Trigonal HfPI from first principles

HfPI was derived from ZrPI (P3m1; itself made from ZrSe2 by substitution) by replacing Zr by Hf.

We optimised the atoms and lattice with plane-wave PBE+D3(BJ) in VASP, keeping the symmetry. We then ran G0W0@LDA (ABINIT) on the result. For comparison we relaxed it with the machine-learned potential PET-MAD-S 1.6+D3(BJ).

Computing times, on virtual CPUs of a shared server
Method | k-points | One run
PBE+D3(BJ) (VASP) | 10×10×6 | not given
r2SCAN+rVV10 (VASP) | 10×10×6 | not given
HSE06 (VASP) | 6×6×3 | not given
G0W0@LDA (ABINIT) | 5×5×3 | 10 min on 4 CPUs
PET-MAD-S 1.6+D3(BJ) | n/a | under 1 s on 1 CPU
One run is the wall time to compute the 3-atom cell from scratch, at fixed geometry with those k-points, plus any analysis of its bands, orbitals and charges, which differs between methods.

The G0W0@LDA k-mesh misses a band edge, which was reached by a step of 0.13 eV along the PBE+D3(BJ) bands. Spin-orbit coupling is left out of the properties listed below, though the crystal holds I. The formation energy's elemental references include the I2 molecule and orthorhombic P.

Band gap (eV): PBE+D3(BJ) gives 1.49, G0W0@LDA gives 2.15
Formation energy (eV/atom): PBE+D3(BJ) gives −0.908, PET-MAD-S 1.6+D3(BJ) gives −1.046
Volume per atom (Å³): PBE+D3(BJ) gives 26.05, PET-MAD-S 1.6+D3(BJ) gives 27.05
Bulk modulus (GPa): PBE+D3(BJ) gives 33, PET-MAD-S 1.6+D3(BJ) gives 30

In PBE+D3(BJ) the gap is indirect; the valence edge is mainly I p and P p. Local-orbital vdW-DF2 in the program SIESTA disagrees on the volume per atom, giving 30.61 Å³.

At 0 K, PBE+D3(BJ) finds no imaginary vibration at the zone centre.

The crystal is trigonal (P3m1). Its primitive cell in POSCAR format:
HfPI
1.0
3.8015 0 0
-1.9007 3.2922 0
0 0 6.2451
P Hf I
1 1 1
Direct
0 0 0.7603
0.3333 0.6667 0.9557
0.6667 0.3333 0.284